Relaxed structures: Pu2InGa

In Pu2InGa, every Ga atom was replaced by Si or Ge. Each began in the structure of Pu2InGa, and the atoms and the lattice relaxed within its symmetry.

Pu2InGa (P4/mmm), spin-polarized, relaxed in LDA (our DFT code):
{"group": "P4/mmm", "cell": {"a": 4.182, "c": 4.745}, "sites": [["Ga", "1a", 0, 0, 0], ["In", "1c", 0.5, 0.5, 0], ["Pu", "2e", 0, 0.5, 0.5]]}

Pu2InGa (P4/mmm), spin-polarized, relaxed in BEEF-vdW (VASP):
{"group": "P4/mmm", "cell": {"a": 4.575, "c": 4.737}, "sites": [["Ga", "1a", 0, 0, 0], ["In", "1c", 0.5, 0.5, 0], ["Pu", "2e", 0, 0.5, 0.5]]}

Pu2InGa (P4/mmm), spin-polarized, relaxed in r2SCAN (our DFT code) (doubtful: it relaxed to a cell whose proportions differ from the given one's by over 8%):
{"group": "P4/mmm", "cell": {"a": 4.54, "c": 4.669}, "sites": [["Ga", "1a", 0, 0, 0], ["In", "1c", 0.5, 0.5, 0], ["Pu", "2e", 0, 0.5, 0.5]]}

Pu2InSi (P4/mmm), spin-polarized, not the ground state, unstable to distortion according to a learned potential, relaxed in LDA (our DFT code):
{"group": "P4/mmm", "cell": {"a": 4.316, "c": 4.478}, "sites": [["In", "1c", 0.5, 0.5, 0], ["Pu", "2e", 0, 0.5, 0.5], ["Si", "1a", 0, 0, 0]]}

Pu2InSi (P4/mmm), spin-polarized, not the ground state, unstable to distortion according to a learned potential, relaxed in BEEF-vdW (VASP):
{"group": "P4/mmm", "cell": {"a": 4.656, "c": 4.448}, "sites": [["In", "1c", 0.5, 0.5, 0], ["Pu", "2e", 0, 0.5, 0.5], ["Si", "1a", 0, 0, 0]]}

Pu2InSi (P4/mmm), spin-polarized, not the ground state, unstable to distortion according to a learned potential, relaxed in r2SCAN (our DFT code):
{"group": "P4/mmm", "cell": {"a": 4.643, "c": 4.413}, "sites": [["In", "1c", 0.5, 0.5, 0], ["Pu", "2e", 0, 0.5, 0.5], ["Si", "1a", 0, 0, 0]]}

Pu2InSi (P4/mmm), spin-polarized, not the ground state, unstable to distortion according to a learned potential, relaxed in HSE06 (our DFT code) (doubtful: it relaxed to a cell whose proportions differ from the given one's by over 8%):
{"group": "P4/mmm", "cell": {"a": 4.768, "c": 4.271}, "sites": [["In", "1c", 0.5, 0.5, 0], ["Pu", "2e", 0, 0.5, 0.5], ["Si", "1a", 0, 0, 0]]}

Pu2InGe (P4/mmm), spin-polarized, not the ground state, relaxed in LDA (our DFT code):
{"group": "P4/mmm", "cell": {"a": 4.37, "c": 4.497}, "sites": [["Ge", "1a", 0, 0, 0], ["In", "1c", 0.5, 0.5, 0], ["Pu", "2e", 0, 0.5, 0.5]]}

Pu2InGe (P4/mmm), spin-polarized, not the ground state, relaxed in BEEF-vdW (VASP):
{"group": "P4/mmm", "cell": {"a": 4.714, "c": 4.502}, "sites": [["Ge", "1a", 0, 0, 0], ["In", "1c", 0.5, 0.5, 0], ["Pu", "2e", 0, 0.5, 0.5]]}

Pu2InGe (P4/mmm), spin-polarized, not the ground state, relaxed in r2SCAN (our DFT code):
{"group": "P4/mmm", "cell": {"a": 4.686, "c": 4.445}, "sites": [["Ge", "1a", 0, 0, 0], ["In", "1c", 0.5, 0.5, 0], ["Pu", "2e", 0, 0.5, 0.5]]}

Pu2InGe (P4/mmm), spin-polarized, not the ground state, relaxed in HSE06 (our DFT code) (doubtful: it relaxed to a cell whose proportions differ from the given one's by over 8%):
{"group": "P4/mmm", "cell": {"a": 4.811, "c": 4.315}, "sites": [["Ge", "1a", 0, 0, 0], ["In", "1c", 0.5, 0.5, 0], ["Pu", "2e", 0, 0.5, 0.5]]}
